Relaxed structures: Zr3Se2S4

Sheets with different numbers of (001) layers were taken from layered Zr3Se2S4, stacked as in the bulk. Indices refer to the conventional cell of the ordered crystal (P-1). On the hexagonal axes of the simpler crystal in which S and Se aren't told apart, (001) is of the type {0001}. Each sheet stands free in vacuum, and its atoms and in-plane lattice relaxed.

A sheet of Zr3Se2S4 (P-1), 1 layer, relaxed in r2SCAN+D3(BJ) (VASP):
9
Lattice="6.4331 0.0007 0 -3.2146 5.5723 0 0 0 16.2446" pbc="T T F"
Se 1.082 1.873 6.512
S 4.272 3.715 6.704
S 1.083 5.557 6.704
Zr 0 0 8.122
Zr 3.247 1.841 8.122
Zr -0.028 3.732 8.122
S 2.136 0.016 9.541
S -1.054 1.858 9.541
Se 2.137 3.7 9.732

A sheet of Zr3Se2S4 (P-1), 1 layer, relaxed in PBE+D3(BJ) (GPAW):
9
Lattice="6.3651 0.001 0 -3.1804 5.5136 0 0 0 16.2446" pbc="T T F"
Se 1.07 1.853 6.487
S 4.228 3.677 6.683
S 1.071 5.499 6.683
Zr 0 0 8.122
Zr 3.212 1.822 8.122
Zr -0.027 3.692 8.122
S 2.113 0.015 9.561
S -1.043 1.838 9.561
Se 2.115 3.662 9.757

A sheet of Zr3Se2S4 (P-1), 2 layers, relaxed in r2SCAN+D3(BJ) (VASP):
18
Lattice="6.4262 0.0004 0 -3.2114 5.5665 0 0 0 22.0912" pbc="T T F"
Se 1.082 1.87 6.426
S 4.268 3.712 6.618
S 1.083 5.553 6.617
Zr 0.002 0.002 8.039
Zr 3.246 1.838 8.039
Zr -0.029 3.729 8.034
S 2.136 0.017 9.461
S -1.05 1.855 9.462
Se 2.132 3.697 9.638
Se -2.061 3.724 12.454
S 1.146 1.837 12.63
S 1.121 5.565 12.63
Zr 0.036 0.016 14.052
Zr 3.28 1.852 14.052
Zr 0.099 3.691 14.057
S -1.012 1.867 15.474
S 2.229 3.709 15.474
Se -1.011 5.55 15.665

A sheet of Zr3Se2S4 (P-1), 2 layers, relaxed in PBE+D3(BJ) (GPAW):
18
Lattice="6.3529 0.0006 0 -3.1746 5.5029 0 0 0 22.0912" pbc="T T F"
Se 1.069 1.848 6.465
S 4.219 3.669 6.661
S 1.07 5.491 6.661
Zr 0.002 0.003 8.105
Zr 3.207 1.817 8.106
Zr -0.028 3.686 8.098
S 2.112 0.016 9.548
S -1.039 1.834 9.549
Se 2.106 3.655 9.725
Se -2.036 3.681 12.366
S 1.133 1.817 12.543
S 1.109 5.501 12.543
Zr 0.037 0.015 13.986
Zr 3.242 1.83 13.986
Zr 0.098 3.65 13.994
S -1 1.845 15.431
S 2.204 3.667 15.43
Se -0.999 5.488 15.626
